Relaxed structures: Hf2CN

Films of Hf2CN with (100) faces were cut to different thicknesses. Each has the bulk's composition, and bare surfaces. Indices refer to the conventional cell of the ordered crystal (C2/m). On the cubic axes of the simpler crystal in which C and N aren't told apart, (100) is of the type {110}. The in-plane lattice was held at the bulk's, and all atoms relaxed.

The (100) surface of Hf2CN (C2/m), 4.9 Å film, relaxed in PBE (Quantum ESPRESSO):
12
Lattice="3.2524 0 0 0 9.2271 0 0 0 16.3131" pbc="T T F"
C 0 0.004 6.568
Hf 0 2.296 6.631
N 0 4.516 6.619
Hf 0 6.973 6.625
Hf 1.626 4.606 8.11
Hf 1.626 0 8.204
N 1.626 2.303 8.157
C 1.626 6.917 8.157
N 0 0.09 9.694
Hf 0 2.31 9.682
C 0 4.603 9.745
Hf 0 6.861 9.688

The (100) surface of Hf2CN (C2/m), 9.7 Å film, relaxed in PBE (Quantum ESPRESSO):
24
Lattice="3.2524 0 0 0 9.2271 0 0 0 21.1759" pbc="T T F"
C 0 0.043 6.583
N 0 4.6 6.624
Hf 0 6.893 6.62
Hf 0 2.284 6.652
Hf 1.626 9.207 8.043
Hf 1.626 4.613 8.088
C 1.626 6.913 8.075
N 1.626 2.298 8.154
N 0 0.032 9.809
Hf 0 2.322 9.773
C 0 4.579 9.779
Hf 0 6.897 9.799
N 1.626 2.264 11.367
Hf 1.626 4.626 11.376
C 1.626 6.944 11.397
Hf 1.626 9.201 11.403
N 0 9.225 13.021
Hf 0 2.316 13.132
C 0 4.61 13.101
Hf 0 6.91 13.088
Hf 1.626 0.012 14.524
C 1.626 2.253 14.593
Hf 1.626 4.63 14.556
N 1.626 6.923 14.552

The (100) surface of Hf2CN (C2/m), 14.6 Å film, relaxed in PBE (Quantum ESPRESSO):
36
Lattice="3.2524 0 0 0 9.2271 0 0 0 26.0387" pbc="T T F"
C 0 0.039 6.579
N 0 4.574 6.611
Hf 0 6.906 6.607
Hf 0 2.292 6.679
Hf 1.626 9.2 8.031
N 1.626 2.295 8.14
Hf 1.626 4.621 8.076
C 1.626 6.912 8.059
N 0 0.028 9.837
Hf 0 2.328 9.764
C 0 4.579 9.758
Hf 0 6.896 9.771
N 1.626 2.258 11.378
Hf 1.626 4.619 11.372
C 1.626 6.943 11.412
Hf 1.626 9.184 11.377
Hf 0 2.337 13.042
C 0 4.606 13.019
Hf 0 6.875 12.997
N 0 9.22 13.019
C 1.626 2.27 14.627
Hf 1.626 0.028 14.662
Hf 1.626 4.593 14.667
N 1.626 6.954 14.661
N 0 9.184 16.201
Hf 0 2.316 16.268
C 0 4.634 16.281
Hf 0 6.884 16.275
N 1.626 6.918 17.898
Hf 1.626 0.012 18.008
C 1.626 2.301 17.98
Hf 1.626 4.592 17.963
Hf 0 2.307 19.432
N 0 4.639 19.428
Hf 0 6.92 19.359
C 0 9.173 19.459
